Relaxed structures: VFeP2S6

Hydrostatic pressure was applied to VFeP2S6. The atoms and the lattice relaxed at each pressure.

VFeP2S6 (C2), at 1 GPa, spin-polarized, relaxed in rVV10:
{"group": "C2", "cell": {"a": 5.815, "b": 10.425, "c": 6.534, "beta": 106.79}, "sites": [["Fe", "2a", 0, 0.6881, 0], ["P", "4c", 0.0548, 0.9987, 0.1763], ["S", "4c", 0.2338, 0.4966, 0.246], ["S", "4c", 0.2457, 0.3313, 0.7438], ["S", "4c", 0.2488, 0.1677, 0.2558], ["V", "2a", 0, 0.3233, 0]]}

VFeP2S6 (C2), at 2 GPa, spin-polarized, relaxed in rVV10:
{"group": "C2", "cell": {"a": 5.785, "b": 10.386, "c": 6.449, "beta": 106.87}, "sites": [["Fe", "2a", 0, 0.6883, 0], ["P", "4c", 0.0553, 0.9987, 0.1784], ["S", "4c", 0.2329, 0.4967, 0.2483], ["S", "4c", 0.2446, 0.3309, 0.7405], ["S", "4c", 0.2498, 0.6681, 0.7409], ["V", "2a", 0, 0.3229, 0]]}

VFeP2S6 (C2), at 3 GPa, spin-polarized, relaxed in rVV10:
{"group": "C2", "cell": {"a": 5.757, "b": 10.35, "c": 6.379, "beta": 106.89}, "sites": [["Fe", "2a", 0, 0.6885, 0], ["P", "4c", 0.0556, 0.9987, 0.1801], ["S", "4c", 0.2317, 0.4969, 0.25], ["S", "4c", 0.2438, 0.3304, 0.7378], ["S", "4c", 0.2488, 0.6684, 0.7383], ["V", "2a", 0, 0.3225, 0]]}

VFeP2S6 (C2), at 4 GPa, spin-polarized, relaxed in rVV10:
{"group": "C2", "cell": {"a": 5.73, "b": 10.315, "c": 6.323, "beta": 106.97}, "sites": [["Fe", "2a", 0, 0.6887, 0], ["P", "4c", 0.0562, 0.9987, 0.1816], ["S", "4c", 0.231, 0.497, 0.2513], ["S", "4c", 0.2429, 0.3301, 0.7356], ["S", "4c", 0.2475, 0.6687, 0.7361], ["V", "2a", 0, 0.3222, 0]]}
